Relaxed structures: ZnIn2O4

One point defect at a time was put into ZnIn2O4: Zn vacancy; In vacancy. The perfect cell has 28 atoms. Its lattice was held, and the atoms relaxed.

A neutral Zn vacancy in ZnIn2O4 (Fd-3m), 28-atom cell, spin-polarized, relaxed in PBE (VASP):
{"group": "P-4m2", "cell": {"a": 6.402, "c": 9.054}, "sites": [["In", "4j", 0, 0.2431, 0.3712], ["In", "4k", 0.2469, 0.5, 0.1209], ["O", "4j", 0, 0.2375, 0.618], ["O", "4j", 0, 0.2592, 0.1258], ["O", "4k", 0.2127, 0.5, 0.3587], ["O", "4k", 0.2637, 0.5, 0.8786], ["Zn", "1a", 0, 0, 0], ["Zn", "2g", 0, 0.5, 0.7467]]}
